Relaxed structures: Ca3TiN3

In Ca3TiN3, every Ti atom was replaced by V, Cr or Fe. Each began in the structure of Ca3TiN3, and the atoms and the lattice relaxed within its symmetry.

Ca3VN3 (Cmcm), relaxed in PBEsol (Quantum ESPRESSO):
{"group": "Cmcm", "cell": {"a": 8.426, "b": 10.257, "c": 5.019}, "sites": [["Ca", "4c", 0, 0.1087, 0.75], ["Ca", "8g", 0.213, 0.3846, 0.75], ["N", "4c", 0, 0.1274, 0.25], ["N", "8g", 0.194, 0.376, 0.25], ["V", "4c", 0, 0.303, 0.25]]}

Ca3CrN3 (Cmcm), spin-polarized, relaxed in PBEsol (Quantum ESPRESSO):
{"group": "Cmcm", "cell": {"a": 8.311, "b": 10.115, "c": 4.996}, "sites": [["Ca", "4c", 0, 0.1074, 0.75], ["Ca", "8g", 0.2123, 0.3825, 0.75], ["Cr", "4c", 0, 0.3038, 0.25], ["N", "4c", 0, 0.1274, 0.25], ["N", "8g", 0.1925, 0.3742, 0.25]]}

Ca3FeN3 (Cmcm), spin-polarized, relaxed in PBEsol (Quantum ESPRESSO):
{"group": "Cmcm", "cell": {"a": 8.339, "b": 9.941, "c": 4.956}, "sites": [["Ca", "4c", 0, 0.1093, 0.75], ["Ca", "8g", 0.2157, 0.381, 0.75], ["Fe", "4c", 0, 0.3015, 0.25], ["N", "4c", 0, 0.1234, 0.25], ["N", "8g", 0.1951, 0.3692, 0.25]]}

Ca3CrN3 (Cmcm), held on the lattice of Ca3TiN3, spin-polarized, relaxed in PBEsol (Quantum ESPRESSO):
{"group": "Cmcm", "cell": {"a": 8.776, "b": 10.406, "c": 4.943}, "sites": [["Ca", "4c", 0, 0.1065, 0.75], ["Ca", "8g", 0.216, 0.3815, 0.75], ["Cr", "4c", 0, 0.3009, 0.25], ["N", "4c", 0, 0.1258, 0.25], ["N", "8g", 0.1834, 0.3702, 0.25]]}
